Pt2AsP3 (P21)

This crystal was built from PtN2 (Pa-3) by replacing 75% of the N by P in an ordered pattern, then replacing N by As.

The geometry is from r2SCAN (our DFT code, 500 eV cutoff) under symmetry constraints. Values from the hybrid HSE06 (VASP) and PBEsol (our DFT code) follow a separate relaxation.

Computing times, on virtual CPUs of a shared AMD EPYC server
Method | k-points | One run
r2SCAN (our DFT code) | 5×5×5 | 2 min on 1 CPU
PBEsol (our DFT code) | 5×5×5 | 69 s on 1 CPU
LAK (VASP) | 5×5×5 | not given
v2-sregTM (VASP) | 5×5×5 | not given
r2SCAN0 (VASP) | 3×3×3 | not given
HSE06 (VASP) | 3×3×3 | not given
One run is the wall time to compute the 12-atom cell from scratch, at fixed geometry with those k-points, plus any analysis of its bands, orbitals and charges, which differs between methods. Semilocal runs correct the energies, forces and stresses of HSE06 (VASP) for a coarse k-mesh, and a single run's time leaves them out.

Spin-orbit coupling is left out of the properties listed below, though the crystal holds Pt. The formation energy's elemental references include orthorhombic P. The HSE06 k-mesh is coarse, which can put its gap about 0.05 eV off.

The crystal is monoclinic (P21). Its primitive cell in extended XYZ format, in Å:
12
Lattice="0 -0.0156 -5.799 0 5.7963 -0.0834 5.7962 0 0" pbc="T T T"
P 2.265 2.258 -2.311
P 3.541 3.525 -3.593
P 5.163 3.531 -0.672
P 0.643 2.248 -5.188
P 3.557 0.644 -5.139
P 0.659 5.129 -3.643
As 2.245 5.132 -0.732
As 5.143 0.657 -2.251
Pt 5.763 5.78 -5.823
Pt 2.865 -0.007 -2.959
Pt 0.018 2.939 -2.95
Pt 2.916 2.834 -5.832

At 0 K, r2SCAN finds no imaginary vibration at the zone centre.

Band gap (eV): r2SCAN gives 0.96, HSE06 gives 1.40, PBEsol gives 0.80
Formation energy (eV/atom): r2SCAN gives −0.726, HSE06 gives −0.791, PBEsol gives −0.710
Volume per atom (Å³): r2SCAN gives 16.24, HSE06 gives 15.94, PBEsol gives 15.98
Mean static permittivity: PBEsol gives 23.8
Bulk modulus (GPa): PBEsol gives 185

In r2SCAN the gap is indirect; the valence edge is mainly P p and As p. r2SCAN0 typically makes a semiconductor's gap 0.7 eV too wide. The hybrid r2SCAN0 in the program VASP disagrees on the band gap, giving 2.07 eV.